Relaxed structures: YScIn2N4

One point defect at a time was put into YScIn2N4: Sc-on-In antisite (site 2 of 2); Cu interstitial. The perfect cell has 32 atoms. Its lattice was held, and the atoms relaxed.

YScIn2N4 (C2/m), relaxed in r2SCAN:
{"group": "C2/m", "cell": {"a": 21.499, "b": 3.327, "c": 5.768, "beta": 95.15}, "sites": [["In", "4i", 0.1873, 0.5, 0.0647], ["In", "4i", 0.1875, 0, 0.5598], ["N", "2b", 0, 0.5, 0], ["N", "2c", 0, 0, 0.5], ["N", "4i", 0.1231, 0.5, 0.3632], ["N", "4i", 0.1261, 0, 0.8876], ["N", "4i", 0.249, 0.5, 0.746], ["Sc", "4i", 0.0633, 0, 0.1867], ["Y", "4i", 0.0644, 0.5, 0.6897]]}

YScIn2N4 (C2/m), relaxed in PBEsol:
{"group": "C2/m", "cell": {"a": 21.371, "b": 3.314, "c": 5.744, "beta": 95.17}, "sites": [["In", "4i", 0.187, 0.5, 0.0647], ["In", "4i", 0.1871, 0, 0.5594], ["N", "2b", 0, 0.5, 0], ["N", "2c", 0, 0, 0.5], ["N", "4i", 0.1223, 0.5, 0.3627], ["N", "4i", 0.1255, 0, 0.8876], ["N", "4i", 0.249, 0.5, 0.746], ["Sc", "4i", 0.0629, 0, 0.1868], ["Y", "4i", 0.0645, 0.5, 0.6898]]}

A neutral Sc-on-In antisite (site 2 of 2) in YScIn2N4 (C2/m), 32-atom cell, relaxed in r2SCAN:
32
Lattice="0 6.6533 0 0.5088 3.3267 -5.7455 -10.7496 -1.6633 0.0167" pbc="T T T"
N -10.233 3.326 -5.725
N 0.504 8.317 -5.737
In -6.247 3.329 -5.365
In -6.246 6.651 -5.365
N -2.269 3.372 -5.124
N -2.269 6.608 -5.124
Sc -8.978 1.663 -4.653
Sc -8.975 4.991 -4.656
N -4.952 1.664 -4.28
N -4.966 4.99 -4.3
Y -1.027 4.99 -3.951
Y -1.041 8.317 -3.958
N -7.774 3.325 -3.643
N -7.77 6.655 -3.645
In -3.745 3.333 -3.212
In -3.746 6.647 -3.212
N 0.255 3.32 -2.88
N 0.254 6.66 -2.878
In -6.495 1.664 -2.522
In -6.469 4.99 -2.516
N -2.474 4.99 -2.088
N -2.479 1.663 -2.032
Y -9.204 -0.002 -1.768
Y -9.208 3.328 -1.764
N -5.259 0.014 -1.448
N -5.259 3.312 -1.448
Sc -1.275 3.315 -1.056
Sc -1.275 6.665 -1.056
N -7.988 1.665 -0.634
N -7.973 4.989 -0.632
Sc -4.022 1.663 -0.383
In -3.991 4.99 -0.366

A neutral Sc-on-In antisite (site 2 of 2) in YScIn2N4 (C2/m), 32-atom cell, relaxed in PBEsol:
32
Lattice="0 6.6276 0 0.507 3.3138 -5.722 -10.6857 -1.6569 0.019" pbc="T T T"
N -10.169 3.313 -5.699
N 0.502 8.285 -5.711
In -6.216 3.317 -5.342
In -6.214 6.625 -5.342
N -2.243 3.365 -5.106
N -2.243 6.576 -5.106
Sc -8.933 1.656 -4.631
Sc -8.929 4.972 -4.634
N -4.917 1.657 -4.262
N -4.933 4.97 -4.285
Y -1.021 4.971 -3.934
Y -1.038 8.284 -3.942
N -7.741 3.312 -3.628
N -7.736 6.63 -3.631
In -3.712 3.32 -3.197
In -3.712 6.621 -3.196
N 0.254 3.306 -2.869
N 0.252 6.635 -2.868
In -6.466 1.657 -2.513
In -6.433 4.97 -2.506
N -2.444 4.97 -2.076
N -2.451 1.657 -2.014
Y -9.148 -0.002 -1.758
Y -9.152 3.316 -1.754
N -5.226 0.017 -1.44
N -5.226 3.297 -1.44
Sc -1.26 3.3 -1.051
Sc -1.26 6.641 -1.051
N -7.955 1.658 -0.629
N -7.938 4.969 -0.628
Sc -3.998 1.657 -0.384
In -3.959 4.971 -0.364

A neutral Cu interstitial in YScIn2N4 (C2/m), 32-atom cell, relaxed in r2SCAN:
33
Lattice="0 6.6533 0 0.5088 3.3267 -5.7455 -10.7496 -1.6633 0.0167" pbc="T T T"
N 0.509 5.001 -5.74
In -6.398 3.323 -5.571
In -6.249 6.653 -5.371
N -2.255 3.327 -5.086
N -2.24 6.654 -5.104
Sc -9.036 1.664 -4.674
Sc -9.006 4.992 -4.667
N -4.971 5.085 -4.309
N -4.974 8.227 -4.309
Y -0.989 5.02 -3.978
Y -0.998 8.283 -3.987
N -7.792 3.322 -3.671
N -7.818 6.653 -3.651
Cu -5.51 3.331 -3.425
In -3.764 6.654 -3.208
In -3.265 3.326 -3.09
N 0.236 3.33 -2.891
N 0.255 6.649 -2.889
In -6.645 1.512 -2.456
In -6.645 5.144 -2.451
N -2.441 1.61 -2.051
N -2.438 5.041 -2.049
Y -9.332 0.001 -1.793
Y -9.243 3.327 -1.79
N -5.308 0.001 -1.437
N -5.25 3.328 -1.377
Sc -1.264 6.644 -1.067
Sc -1.195 3.335 -1.004
N -8.023 1.672 -0.67
N -8.031 4.978 -0.669
In -4.019 1.67 -0.332
In -4.022 4.984 -0.333
N -10.744 3.316 0.014

A neutral Cu interstitial in YScIn2N4 (C2/m), 32-atom cell, relaxed in PBEsol:
33
Lattice="0 6.6276 0 0.507 3.3138 -5.722 -10.6857 -1.6569 0.019" pbc="T T T"
N -10.177 3.325 -5.697
In -6.369 3.31 -5.548
In -6.216 6.627 -5.347
N -2.224 3.315 -5.068
N -2.211 6.629 -5.086
Sc -8.989 1.658 -4.653
Sc -8.96 4.972 -4.646
N -4.936 5.061 -4.288
N -4.939 8.198 -4.289
Y -0.982 5.001 -3.964
Y -0.992 8.25 -3.971
N -7.757 3.309 -3.653
N -7.79 6.627 -3.641
Cu -5.469 3.317 -3.405
In -3.733 6.629 -3.192
In -3.224 3.314 -3.075
N 0.234 3.317 -2.88
N 0.255 6.624 -2.878
In -6.621 1.505 -2.445
In -6.621 5.124 -2.44
N -2.408 1.602 -2.038
N -2.405 5.024 -2.037
Y -9.277 0.001 -1.784
Y -9.19 3.314 -1.781
N -5.277 0.001 -1.431
N -5.216 3.316 -1.37
Sc -1.248 6.618 -1.062
Sc -1.182 3.322 -1.002
N -7.994 1.667 -0.662
N -8.002 4.956 -0.66
In -3.989 1.663 -0.332
In -3.992 4.967 -0.332
N -10.68 3.304 0.016
